Computed properties of La2CuAl3 (Cm)

This crystal was built from Y2CuAl3 (Cm) by replacing Y by La.

How was it computed?
r2SCAN: meta-GGA DFT, gave the structure
HSE06: hybrid DFT, relaxed for itself

Computing times, on virtual CPUs of a shared AMD EPYC server
Method | k-points | One run
r2SCAN | 10×10×7 | 1.8 min on 1 CPU
r2SCAN+SOC | 10×10×7 | 3.1 min on 2 CPUs
HSE12s | 8×8×6 | 57 s on 6 CPUs
HSE06 | 8×8×6 | 64 s on 6 CPUs
One run is the wall time to compute the 6-atom cell from scratch, at fixed geometry with those k-points, plus any analysis of its bands, orbitals and charges, which differs between methods.

The plasma energy is the unscreened one, from the bands' slopes on the Fermi surface, which was sampled on a fine grid of its own, and not on the k-mesh. It is not the plasmon's energy, which is shifted by transitions between bands. Among metals that have been measured, Drude fits to optical data mostly come within 10% of such values for simple and noble metals. They are up to about 40% lower for transition metals and their compounds, and lower still for strongly correlated ones. The mean over directions is a root mean square. The product ρλ of resistivity and mean free path follows from the Fermi surface alone, which was sampled on a fine grid of its own, and not on the k-mesh. It assumes one mean free path λ for all electrons, and gives neither ρ nor λ by itself. The smaller it is, the less resistivity a thin film's or wire's surfaces add. As a guide to real films it is rough: among metals that have been measured, fits to resistivity against thickness match it for some, and are larger for most, at times tenfold. The mean over directions is a harmonic one. HSE06 tends to make a metal's bands too wide and its moments too large, so a GGA is often nearer to measurement.

Where are the atoms?
Monoclinic, Cm (No. 8), with a = 10.691 Å, b = 4.666 Å, c = 7.515 Å, β = 133.5°
Al 2a (0.8194, 0, 0.195), 2a (0.3054, 0, 0.992), 2a (0.6790, 0, 0.386)
Cu 2a (0.1774, 0, 0.549)
La 2a (0.0012, 0, 0.989), 2a (0.4986, 0, 0.591)

What does the calculation predict?
Property | r2SCAN | HSE06
Formation energy (eV/atom) | −0.450 | −0.495
Volume per atom (Å³) | 22.68 | 22.93
Drude plasma energy (mean over directions), in eV | 1.85 | n/a
Resistivity times mean free path, ρλ (mean over directions), in 10⁻¹⁶ Ω m² | 52.9 | n/a

It has no band gap in r2SCAN. It has none in HSE12s or HSE06 either. PBEsol in a DFT program disagrees on the resistivity times mean free path, ρλ (mean over directions), giving 37.0 × 10⁻¹⁶ Ω m².

What is known of its stability?
At 0 K, r2SCAN finds no imaginary vibration in a supercell of 192 atoms.